Tetragonal ZrIr8 from first principles

ZrIr8 was derived from TaIr8 (I4/mmm) by replacing Ta by Zr.

Method
Structure relaxed by r2SCAN in the program VASP. Relaxed separately: the machine-learned potential MACE-MPA-0.

Computing times, on virtual CPUs of a shared Intel Xeon server
Method | k-points | One run
r2SCAN (VASP) | 8×8×8 | 4.5 min on 2 CPUs
MACE-MPA-0 | n/a | under 1 s on 1 CPU
One run is the wall time to compute the 9-atom cell from scratch, at fixed geometry with those k-points, plus any analysis of its bands, orbitals and charges, which differs between methods.

The density of states is a broadened average over interpolated bands, and can be 20% or more from the value at the Fermi level itself.

Structure
The crystal is tetragonal (I4/mmm). Its primitive cell in JSON:
{"lattice_angstrom": [[-4.1464, 4.1464, 1.9512], [4.1464, -4.1464, 1.9512], [4.1464, 4.1464, -1.9512]], "species": ["Zr", "Ir", "Ir", "Ir", "Ir", "Ir", "Ir", "Ir", "Ir"], "fractional": [[0.0, 0.0, 0.0], [0.3303, 0.3303, 0.6606], [0.6697, 0.6697, 0.3394], [0.3303, 0.6697, 0.0], [0.6697, 0.3303, 0.0], [0.0, 0.3341, 0.3341], [0.0, 0.6659, 0.6659], [0.3341, 0.0, 0.3341], [0.6659, 0.0, 0.6659]]}

Properties
Property | Method and value
Formation energy (eV/atom) | r2SCAN gives −0.258, MACE-MPA-0 gives −0.234
Volume per atom (Å³) | r2SCAN gives 14.91, MACE-MPA-0 gives 15.00
Bulk modulus (GPa) | MACE-MPA-0 gives 349
Density of states at E_F (states/eV per atom) | r2SCAN gives 1.09

It has no band gap in r2SCAN, and the states at the Fermi level are mainly Ir d. The tight-binding model GFN1-xTB disagrees on the volume per atom, giving 16.58 Å³.

Stability
At 0 K, MACE-MPA-0 finds no imaginary vibration in a supercell of 72 atoms.